Computed properties of In2Sb2SeSTe4 (Imm2)

This crystal was derived from BiSbSeTe2 (Imm2; itself made from Sb2Te3 by substitution) by replacing Bi by Ga, then replacing 50% of the Se by S in an ordered pattern, then replacing Ga by In.

Structure relaxed by PBEsol in the program VASP. Relaxed separately: the machine-learned potential PET-OMat-S.

Computing times, on virtual CPUs of a shared server
Method | k-points | One run
PBEsol (VASP) | 8×8×8 | 3.2 min on 4 CPUs
LAK (VASP) | 8×8×8 | 6.8 min on 8 CPUs
PET-OMat-S | n/a | under 1 s on 1 CPU
One run is the wall time to compute the 10-atom cell from scratch, at fixed geometry with those k-points, plus any analysis of its bands, orbitals and charges, which differs between methods.

The density of states is a broadened average over interpolated bands, and can be 20% or more from the value at the Fermi level itself. The formation energy's elemental references include the S8 molecule.

The crystal is orthorhombic (Imm2). Its primitive cell in fractional coordinates:
a, b, c = 4.23, 6.051, 11.455 Å; α, β, γ = 105.32°, 100.64°, 90°
S 0.3079 0.3079 0.6157
Se 0.5064 0.0064 0.0128
Sb 0.8861 0.3861 0.7722
Sb 0.7034 0.2034 0.4068
Te 0.895 0.895 0.79
Te 0.1066 0.1066 0.2132
Te 0.7003 0.7003 0.4006
Te 0.4973 0.4973 0.9947
In 0.0947 0.5947 0.1894
In 0.3022 0.8022 0.6045

At 0 K, PET-OMat-S finds it unstable, with imaginary vibration at the zone centre (down to 61i cm⁻¹).

Property | Method and value
Formation energy (eV/atom) | PBEsol gives −0.135, PET-OMat-S gives −0.125
Volume per atom (Å³) | PBEsol gives 27.76, PET-OMat-S gives 29.46
Density of states at E_F (states/eV per atom) | PBEsol gives 0.36

It has no band gap in PBEsol.